Cubic ScIrNiIn from first principles

The starting structure is a calculated one from the Alexandria database (agm001357176).

Structure relaxed by r2SCAN in our DFT code. Relaxed separately: the hybrid HSE06 (our DFT code).

Computing times, on virtual CPUs of a shared AMD EPYC server
Method | k-points | One run
r2SCAN (our DFT code) | 10×10×10 | 31 s on 1 CPU
TPSS (VASP) | 10×10×10 | not given
HSE06 (our DFT code) | 8×8×8 | 30 s on 4 CPUs
PBEsol+DMFT (w2dynamics) | 16×16×16 | not given
One run is the wall time to compute the 4-atom cell from scratch, at fixed geometry with those k-points, plus any analysis of its bands, orbitals and charges, which differs between methods. DMFT's k-points and times are for primitive cells, which can have fewer atoms, and one run covers its bands and all the iterations of its loop.

The properties listed below are for a state with no moment on Ni. The plasma energy is the unscreened one, from the bands' slopes on the Fermi surface, which was sampled on a fine grid of its own, and not on the k-mesh. It is not the plasmon's energy, which is shifted by transitions between bands. Among metals that have been measured, Drude fits to optical data mostly come within 10% of such values for simple and noble metals. They are up to about 40% lower for transition metals and their compounds, and lower still for strongly correlated ones. Spin-orbit coupling can matter with Ir: in tests on metals with 5d elements, it lowered the plasma energy by 5% typically and 17% at most. The product ρλ of resistivity and mean free path follows from the Fermi surface alone, which was sampled on a fine grid of its own, and not on the k-mesh. It assumes one mean free path λ for all electrons, and gives neither ρ nor λ by itself. The smaller it is, the less resistivity a thin film's or wire's surfaces add. As a guide to real films it is rough: among metals that have been measured, fits to resistivity against thickness match it for some, and are larger for most, at times tenfold. Spin-orbit coupling can matter with Ir: in tests on W and Pt, it raised ρλ by 10 to 25%. HSE06 tends to make a metal's bands too wide and its moments too large, so a GGA is often nearer to measurement.

{"space_group": "F-43m (No. 216)", "abc_angstrom": [6.351, 6.351, 6.351], "angles": [90, 90, 90], "sites": [["Sc", "4a", 0, 0, 0], ["Ni", "4c", 0.25, 0.25, 0.25], ["In", "4b", 0, 0, 0.5], ["Ir", "4d", 0.25, 0.25, 0.75]]}

Property | r2SCAN | HSE06
Formation energy (eV/atom) | −0.588 | −0.645
Volume per atom (Å³) | 16.01 | 16.00
Drude plasma energy (mean over directions), in eV | 5.27 | n/a
Resistivity times mean free path, ρλ (mean over directions), in 10⁻¹⁶ Ω m² | 10.1 | n/a

It has no band gap in r2SCAN. It has none in HSE06 either. Dynamical mean-field theory (PBEsol+DMFT in w2dynamics; U = 8.5 eV and J = 0.93 eV on Ni d) describes the paramagnet at 600 K. Such results depend on U and J. The paramagnet is a Fermi liquid. It has a mass enhancement of 1.2 and no large unscreened d moment.

At 0 K, r2SCAN finds no imaginary vibration at the zone centre, though HSE06 finds it unstable against strain.